Crystal record: Pb2Hg3S5 (R3m)

Pb2Hg3S5 was built from Pb2Cd3S5 (R3m; itself made from CdS by substitution) by replacing Cd by Hg.

The geometry is from r2SCAN (VASP, 500 eV cutoff) under symmetry constraints. Single-point runs followed with the hybrid HSE06 (VASP). Values from PBEsol (VASP) and the machine-learned potential MACE-MPA-0 follow a separate relaxation.

Computing times, on virtual CPUs of a shared Intel Xeon server
Method | k-points | One run
r2SCAN (VASP) | 9×9×9 | 8.1 min on 16 CPUs
PBEsol (VASP) | 9×9×9 | 2.4 min on 8 CPUs
r2SCAN-L (VASP) | 9×9×9 | 4.5 min on 4 CPUs
HSE06 (VASP) | 4×4×4 | 23 min on 16 CPUs
MACE-MPA-0 | n/a | under 1 s on 1 CPU
One run is the wall time to compute the 10-atom cell from scratch, at fixed geometry with those k-points, plus any analysis of its bands, orbitals and charges, which differs between methods. Semilocal runs correct the energies, forces and stresses of HSE06 (VASP) for a coarse k-mesh, and a single run's time leaves them out.

A machine-learned potential finds that this structure, once disturbed, distorts and gains at least 59 meV per atom. Spin-orbit coupling is left out of the properties listed below, though the crystal holds Hg and Pb. The formation energy's elemental references include the S8 molecule. The HSE06 k-mesh is coarse, which can put its gap about 0.05 eV off.

Trigonal, R3m (No. 160, hexagonal axes), with a = 4.228 Å, c = 57.409 Å
S 3a (0, 0, 0.9537), 3a (0, 0, 0.5427), 3a (0, 0, 0.1498), 3a (0, 0, 0.7575), 3a (0, 0, 0.3464)
Hg 3a (0, 0, 0.0003), 3a (0, 0, 0.1964), 3a (0, 0, 0.8045)
Pb 3a (0, 0, 0.5974), 3a (0, 0, 0.4012)

Hg has 4 S at 2.54 to 2.70 Å; Pb has 4 S at 2.77 to 3.15 Å.

Band gap (eV): r2SCAN gives 0.73, HSE06 gives 1.26, PBEsol gives 0.47
Formation energy (eV/atom): r2SCAN gives −0.275, PBEsol gives −0.205, MACE-MPA-0 gives −0.204
Volume per atom (Å³): r2SCAN gives 29.62, PBEsol gives 28.79, MACE-MPA-0 gives 30.67
Harmonic-mean electron mass (m_e): r2SCAN gives 0.163, PBEsol gives 0.142

In r2SCAN the valence edge is mainly S p; the conduction edge is mainly Hg s and S p. mBJ in the program VASP has no result, as it failed a test of convergence.

At 0 K, MACE-MPA-0 finds a vibration that is very soft or unstable.